V2Ru2CoPt3 (Fmmm)

V2Ru2CoPt3 was modelled from VFePt2 (P4/mmm) by replacing Fe by Ru, then replacing 25% of the Pt by Co in an ordered pattern.

How was it computed?
The geometry is from r2SCAN (500 eV cutoff) under symmetry constraints. Values from the hybrid HSE06, PBEsol and the machine-learned potential SevenNet-l3i5 follow a separate relaxation.

Computing times, on virtual CPUs of a shared AMD EPYC server
Method | k-points | One run
r2SCAN | 9×9×9 | 2.8 min on 1 CPU
PBEsol | 9×9×9 | 78 s on 1 CPU
r2SCAN (second run) | 9×9×9 | 78 s on 1 CPU
HSE06 | 7×7×7 | 85 s on 6 CPUs
SevenNet-l3i5 | n/a | under 1 s on 1 CPU
One run is the wall time to compute the 8-atom cell from scratch, at fixed geometry with those k-points, plus any analysis of its bands, orbitals and charges, which differs between methods.

The properties listed below are for a state with no moment on Co. HSE06 tends to make a metal's bands too wide and its moments too large, so a GGA is often nearer to measurement. The density of states is a broadened average over interpolated bands, and can be 20% or more from the value at the Fermi level itself.

What does the calculation predict?
Property | r2SCAN | HSE06 | PBEsol | SevenNet-l3i5
Formation energy (eV/atom) | −0.321 | −0.300 | −0.337 | −0.315
Volume per atom (Å³) | 13.54 | 13.35 | 13.34 | 13.90
Bulk modulus (GPa) | n/a | n/a | 296 | 252
Density of states within 0.4 eV of E_F (states/eV per atom) | 0.86 | 0.51 | 0.94 | n/a
Shear modulus (GPa) | n/a | n/a | 177 | 99
Debye temperature from elasticity (K) | n/a | n/a | 483 | 366

It has no band gap in r2SCAN, and the states at the Fermi level are mainly V d, Ru d and Co d. It has none in HSE06 either.

What is known of its stability?
At 0 K, r2SCAN finds it unstable, with imaginary vibration at the zone centre (down to 46i cm⁻¹).

Where are the atoms?
The crystal is orthorhombic (Fmmm). Its primitive cell in extended XYZ format, in Å:
8
Lattice="-3.7078 3.7352 0 -3.7078 -3.7352 0 3.7078 0 3.9095" pbc="T T T"
V 0 0 0
V -3.708 0 0
Ru -1.854 -1.868 0
Ru -1.854 1.868 0
Co 0 1.868 1.955
Pt 0 -1.868 1.955
Pt 1.854 0 1.955
Pt -1.854 0 1.955